Relaxed structures: Hg2Zn3S4Se

Films of Hg2Zn3S4Se with (100) faces were cut to different thicknesses. Each has the bulk's composition, and bare surfaces. Indices refer to the conventional cell of the ordered crystal (I-4m2). The in-plane lattice was held at the bulk's, and all atoms relaxed.

Hg2Zn3S4Se (I-4m2), relaxed in HSE06:
{"group": "I-4m2", "cell": {"a": 3.997, "c": 28.602}, "sites": [["Hg", "4e", 0, 0, 0.0998], ["S", "4f", 0, 0.5, 0.0446], ["S", "4f", 0, 0.5, 0.6552], ["Se", "2c", 0, 0.5, 0.25], ["Zn", "2b", 0, 0, 0.5], ["Zn", "4e", 0, 0, 0.3002]]}

The (100) surface of Hg2Zn3S4Se (I-4m2), 3.9 Å film, relaxed in HSE06:
20
Lattice="3.9976 0 0 0 28.601 0 0 0 14.9748" pbc="T T F"
Se 0 7.026 6.185
S 0 23.831 6.274
S 0 1.114 6.392
S 0 18.647 6.394
S 0 12.732 6.466
Zn 1.999 0.208 7.117
Zn 1.999 6.02 7.069
Zn 1.999 22.993 7.087
Hg 1.999 17.437 7.214
Hg 1.999 11.545 7.314
Hg 0 25.846 7.661
Hg 0 3.136 7.761
Zn 0 8.693 7.888
Zn 0 14.508 7.858
Zn 0 20.321 7.905
S 1.999 27.033 8.509
S 1.999 4.347 8.581
S 1.999 15.415 8.583
S 1.999 9.53 8.701
Se 1.999 21.326 8.789

The (100) surface of Hg2Zn3S4Se (I-4m2), 3.9 Å film, relaxed in PBEsol:
20
Lattice="3.9492 0 0 0 28.3697 0 0 0 14.9748" pbc="T T F"
Se 0 6.963 6.204
S 0 23.647 6.271
S 0 1.091 6.365
S 0 12.654 6.44
S 0 18.488 6.379
Zn 1.975 0.204 7.121
Zn 1.975 5.971 7.11
Zn 1.975 22.819 7.1
Hg 1.975 17.279 7.237
Hg 1.975 11.457 7.312
Hg 0 3.094 7.738
Hg 0 25.641 7.663
Zn 0 8.634 7.875
Zn 0 14.389 7.853
Zn 0 20.155 7.865
S 1.975 26.838 8.535
S 1.975 4.303 8.596
S 1.975 15.275 8.61
S 1.975 9.462 8.704
Se 1.975 21.148 8.771

The (100) surface of Hg2Zn3S4Se (I-4m2), 3.9 Å film, relaxed in r2SCAN:
20
Lattice="3.9728 0 0 0 28.6412 0 0 0 14.9748" pbc="T T F"
Se 0 7.033 6.196
S 0 23.851 6.275
S 0 1.099 6.386
S 0 18.692 6.388
S 0 12.771 6.45
Zn 1.986 0.207 7.128
Zn 1.986 6.037 7.088
Zn 1.986 23.025 7.098
Hg 1.986 17.456 7.237
Hg 1.986 11.555 7.322
Hg 0 3.135 7.738
Hg 0 25.876 7.653
Zn 0 14.527 7.847
Zn 0 8.704 7.876
Zn 0 20.357 7.886
S 1.986 27.091 8.524
S 1.986 4.371 8.587
S 1.986 15.419 8.589
S 1.986 9.531 8.7
Se 1.986 21.354 8.779

The (100) surface of Hg2Zn3S4Se (I-4m2), 5.9 Å film, relaxed in HSE06:
30
Lattice="3.9976 0 0 0 28.601 0 0 0 16.9495" pbc="T T F"
S 0 1.204 6.304
Se 0 7.069 6.326
S 0 24.19 6.292
S 0 12.958 6.416
S 0 18.761 6.421
Zn 1.999 0.202 6.834
Zn 1.999 23.175 6.795
Zn 1.999 5.892 6.896
Hg 1.999 11.604 6.867
Hg 1.999 17.406 6.87
Hg 0 2.564 8.475
S 1.999 4.208 8.475
Zn 0 8.314 8.475
S 1.999 9.653 8.475
Zn 0 14.117 8.475
S 1.999 15.455 8.475
Zn 0 19.923 8.475
Se 1.999 21.41 8.475
Hg 0 25.529 8.475
S 1.999 27.17 8.475
Zn 1.999 0.202 10.116
Zn 1.999 5.892 10.053
Hg 1.999 11.604 10.082
Hg 1.999 17.406 10.08
Zn 1.999 23.175 10.154
S 0 12.958 10.533
S 0 18.761 10.529
S 0 1.204 10.646
Se 0 7.069 10.624
S 0 24.19 10.658

The (100) surface of Hg2Zn3S4Se (I-4m2), 5.9 Å film, relaxed in PBEsol:
30
Lattice="3.9492 0 0 0 28.3697 0 0 0 16.9495" pbc="T T F"
S 0 1.188 6.297
Se 0 7.011 6.336
S 0 24.001 6.284
S 0 12.875 6.424
S 0 18.648 6.427
Zn 1.975 23.007 6.84
Zn 1.975 0.208 6.878
Zn 1.975 5.849 6.95
Hg 1.975 11.509 6.92
Hg 1.975 17.279 6.919
Hg 0 2.502 8.475
S 1.975 4.154 8.475
Zn 0 8.217 8.475
S 1.975 9.538 8.475
Zn 0 13.988 8.475
S 1.975 15.31 8.475
Zn 0 19.759 8.475
Se 1.975 21.236 8.475
Hg 0 25.289 8.475
S 1.975 26.94 8.475
Zn 1.975 5.849 10
Hg 1.975 11.509 10.03
Hg 1.975 17.279 10.03
Zn 1.975 0.208 10.072
Zn 1.975 23.007 10.11
S 0 12.875 10.526
S 0 18.648 10.522
Se 0 7.011 10.614
S 0 1.188 10.653
S 0 24.001 10.665

The (100) surface of Hg2Zn3S4Se (I-4m2), 5.9 Å film, relaxed in r2SCAN:
30
Lattice="3.9728 0 0 0 28.6412 0 0 0 16.9495" pbc="T T F"
S 0 1.19 6.292
Se 0 7.075 6.336
S 0 24.209 6.282
S 0 13.001 6.42
S 0 18.824 6.426
Zn 1.986 23.211 6.819
Zn 1.986 0.207 6.857
Zn 1.986 5.911 6.929
Hg 1.986 11.616 6.895
Hg 1.986 17.437 6.897
Hg 0 2.54 8.475
S 1.986 4.221 8.475
Zn 0 8.309 8.475
S 1.986 9.638 8.475
Zn 0 14.131 8.475
S 1.986 15.459 8.475
Zn 0 19.959 8.475
Se 1.986 21.444 8.475
Hg 0 25.537 8.475
S 1.986 27.216 8.475
Zn 1.986 5.911 10.021
Zn 1.986 0.207 10.093
Hg 1.986 11.616 10.055
Hg 1.986 17.437 10.053
Zn 1.986 23.211 10.131
S 0 13.001 10.529
S 0 18.824 10.523
Se 0 7.075 10.613
S 0 1.19 10.657
S 0 24.209 10.668

The (100) surface of Hg2Zn3S4Se (I-4m2), 7.9 Å film, relaxed in HSE06:
40
Lattice="3.9976 0 0 0 28.601 0 0 0 18.9243" pbc="T T F"
Se 0 7.04 6.289
S 0 12.977 6.263
S 0 18.754 6.313
S 0 24.143 6.286
S 0 1.132 6.375
Hg 1.999 11.689 6.901
Hg 1.999 17.444 6.927
Zn 1.999 23.161 6.893
Zn 1.999 0.203 7.064
Zn 1.999 5.972 7.051
Zn 0 14.231 8.202
Hg 0 2.754 8.267
Zn 0 8.482 8.261
Zn 0 19.962 8.273
Hg 0 25.627 8.291
S 1.999 9.755 8.444
S 1.999 15.497 8.441
Se 1.999 21.399 8.528
S 1.999 4.307 8.632
S 1.999 27.181 8.68
S 0 12.881 10.245
S 0 18.608 10.293
Se 0 7.098 10.396
S 0 1.196 10.483
S 0 24.055 10.48
Hg 1.999 11.326 10.634
Zn 1.999 5.661 10.651
Hg 1.999 17.054 10.657
Zn 1.999 22.782 10.664
Zn 1.999 28.531 10.722
Zn 0 14.504 11.86
Zn 0 20.273 11.873
Hg 0 3.144 11.997
Zn 0 8.86 12.031
Hg 0 25.989 12.023
S 1.999 15.433 12.549
S 1.999 4.453 12.612
S 1.999 9.842 12.638
Se 1.999 21.341 12.636
S 1.999 27.278 12.661

The (100) surface of Hg2Zn3S4Se (I-4m2), 7.9 Å film, relaxed in PBEsol:
40
Lattice="3.9492 0 0 0 28.3697 0 0 0 18.9243" pbc="T T F"
Se 0 6.995 6.302
S 0 12.896 6.29
S 0 18.623 6.341
S 0 23.94 6.293
S 0 1.118 6.375
Zn 1.975 22.987 6.946
Hg 1.975 11.603 6.972
Hg 1.975 17.312 7.004
Zn 1.975 0.218 7.104
Zn 1.975 5.945 7.1
Zn 0 14.1 8.232
Hg 0 2.717 8.276
Zn 0 8.394 8.275
Zn 0 19.793 8.298
Hg 0 25.399 8.305
S 1.975 9.653 8.464
S 1.975 15.353 8.473
Se 1.975 21.221 8.548
S 1.975 4.28 8.642
S 1.975 26.964 8.689
S 0 12.779 10.235
S 0 18.465 10.282
Se 0 7.036 10.376
S 0 1.168 10.451
S 0 23.838 10.46
Zn 1.975 5.608 10.627
Hg 1.975 11.214 10.619
Hg 1.975 16.901 10.648
Zn 1.975 22.579 10.649
Zn 1.975 28.285 10.693
Zn 0 14.403 11.82
Zn 0 20.13 11.824
Hg 0 3.128 11.921
Zn 0 8.803 11.979
Hg 0 25.788 11.952
S 1.975 15.303 12.549
S 1.975 4.438 12.583
S 1.975 9.755 12.631
Se 1.975 21.18 12.622
S 1.975 27.081 12.634

The (100) surface of Hg2Zn3S4Se (I-4m2), 7.9 Å film, relaxed in r2SCAN:
40
Lattice="3.9728 0 0 0 28.6412 0 0 0 18.9243" pbc="T T F"
Se 0 7.046 6.306
S 0 13.018 6.266
S 0 18.813 6.322
S 0 24.152 6.28
S 0 1.104 6.379
Hg 1.986 11.707 6.945
Zn 1.986 23.194 6.92
Hg 1.986 17.48 6.976
Zn 1.986 0.203 7.104
Zn 1.986 5.995 7.087
Hg 0 2.756 8.249
Zn 0 14.252 8.197
Zn 0 8.482 8.267
Zn 0 19.999 8.276
Hg 0 25.651 8.277
S 1.986 9.744 8.452
S 1.986 15.505 8.453
Se 1.986 21.432 8.535
S 1.986 4.332 8.646
S 1.986 27.226 8.703
S 0 12.906 10.221
S 0 18.653 10.278
Se 0 7.111 10.389
S 0 1.185 10.471
S 0 24.065 10.472
Zn 1.986 5.678 10.649
Hg 1.986 11.33 10.647
Hg 1.986 17.077 10.675
Zn 1.986 22.802 10.658
Zn 1.986 28.572 10.727
Zn 0 14.523 11.821
Zn 0 20.316 11.838
Hg 0 3.159 11.949
Zn 0 8.873 12.004
Hg 0 26.027 11.979
S 1.986 15.424 12.545
S 1.986 4.493 12.602
S 1.986 9.832 12.644
Se 1.986 21.367 12.619
S 1.986 27.339 12.658
